Computed properties of Cu3Pd3Sb2 (I-4m2)

Cu3Pd3Sb2 was derived from Pt3Pd3Sb2 (I-4m2; itself made from Pt3Sb by substitution) by replacing Pt by Cu.

The geometry is from PBEsol (GPAW, 600 eV cutoff) under symmetry constraints. Values from the machine-learned potential MACE-MPA-0 follow a separate relaxation.

Computing times, on virtual CPUs of a shared server
Method | k-points | One run
PBEsol (GPAW) | 9×9×9 | 6.1 min on 8 CPUs
revTPSS (VASP) | 9×9×9 | not given
MACE-MPA-0 | n/a | under 1 s on 1 CPU
One run is the wall time to compute the 8-atom cell from scratch, at fixed geometry with those k-points, plus any analysis of its bands, orbitals and charges, which differs between methods.

The density of states is a broadened average over interpolated bands, and can be 20% or more from the value at the Fermi level itself.

Property | PBEsol | MACE-MPA-0
Formation energy (eV/atom) | −0.223 | −0.217
Volume per atom (Å³) | 15.07 | 15.67
Bulk modulus (GPa) | n/a | 114
Density of states at E_F (states/eV per atom) | 0.51 | n/a

It has no band gap in PBEsol.

At 0 K, MACE-MPA-0 finds no imaginary vibration in a supercell of 32 atoms.

data_Cu3Pd3Sb2
_symmetry_space_group_name_H-M 'I-4m2'
_symmetry_Int_Tables_number 119
_cell_length_a 3.954
_cell_length_b 3.954
_cell_length_c 15.426
_cell_angle_alpha 90
_cell_angle_beta 90
_cell_angle_gamma 90
loop_
_atom_site_label
_atom_site_fract_x
_atom_site_fract_y
_atom_site_fract_z
Pd1 0.5 0 0.25
Pd2 0 0 0.3865
Sb1 0 0 0.1284
Cu1 0.5 0 0.0001
Cu2 0 0.5 0.25